Relaxed structures: Sr2In3Bi2

Films of Sr2In3Bi2 were cut with (100) or (110) faces. Each has the bulk's composition, and bare surfaces. Indices refer to the conventional cell of the ordered crystal (C2/m). The in-plane lattice was held at the bulk's, and all atoms relaxed.

Sr2In3Bi2 (C2/m), relaxed in LDA (SIESTA):
{"group": "C2/m", "cell": {"a": 11.515, "b": 5.168, "c": 7.315, "beta": 103.74}, "sites": [["Bi", "4i", 0.1692, 0.5, 0.2406], ["In", "2a", 0, 0, 0], ["In", "4i", 0.0991, 0, 0.4118], ["Sr", "4i", 0.1305, 0.5, 0.7601]]}

The (100) surface of Sr2In3Bi2 (C2/m), 11.2 Å film, relaxed in PBEsol (our DFT code):
14
Lattice="5.2242 0 0 0 7.4397 0 0 0 22.2679" pbc="T T F"
Bi 0 4.183 6.512
In 2.612 2.53 6.568
Sr 0 0.299 6.904
In 2.612 5.473 8.077
In 2.612 1.262 9.352
Sr 0 3.69 9.876
Bi 0 7.229 10.222
Bi 2.612 3.151 12.046
Sr 2.612 6.689 12.392
In 0 1.678 12.916
In 0 4.906 14.191
Sr 2.612 2.641 15.364
In 0 0.41 15.7
Bi 2.612 6.196 15.756

The (100) surface of Sr2In3Bi2 (C2/m), 11.2 Å film, relaxed in LDA (SIESTA):
14
Lattice="5.1686 0 0 0 7.3142 0 0 0 22.2679" pbc="T T F"
Bi 0 4.042 6.513
In 2.584 2.381 6.581
Sr 0 0.214 6.957
In 2.584 5.31 8.074
In 2.584 1.215 9.361
Sr 0 3.604 9.857
Bi 0 7.069 10.26
Bi 2.584 3.136 12.008
Sr 2.584 6.601 12.411
In 0 1.675 12.907
In 0 4.894 14.194
Sr 2.584 2.676 15.311
In 0 0.509 15.687
Bi 2.584 6.163 15.754

The (110) surface of Sr2In3Bi2 (C2/m), 9.5 Å film, relaxed in PBEsol (our DFT code):
14
Lattice="7.4397 0.0026 0 -1.4978 6.1814 0 0 0 21.1858" pbc="T T F"
Bi 4.435 5.922 6.748
Sr 2.041 0.027 6.848
In 2.682 3.476 7.416
In -0.006 2.368 8.392
In 4.567 1.555 8.605
Bi 1.359 4.983 9.823
Sr 5.193 4.785 9.935
Sr 2.249 1.845 11.251
Bi 6.083 1.647 11.363
In 2.875 5.075 12.581
In 0.009 4.26 12.794
In 4.76 3.155 13.77
Sr 6.899 0.422 14.338
Bi 3.007 0.709 14.438

The (110) surface of Sr2In3Bi2 (C2/m), 9.5 Å film, relaxed in LDA (SIESTA):
14
Lattice="7.3143 0.0642 0 -1.4213 6.1482 0 0 0 21.1858" pbc="T T F"
Bi 4.437 5.941 6.784
Sr 2.052 0.1 6.882
In 2.666 3.514 7.424
In 0.018 2.406 8.371
In 4.522 1.632 8.617
Bi 1.348 4.988 9.831
Sr 5.132 4.803 9.944
Sr 2.239 1.867 11.242
Bi 6.023 1.682 11.355
In 2.849 5.038 12.569
In 0.039 4.2 12.814
In 4.706 3.156 13.762
Sr 6.741 0.421 14.304
Bi 2.934 0.728 14.402
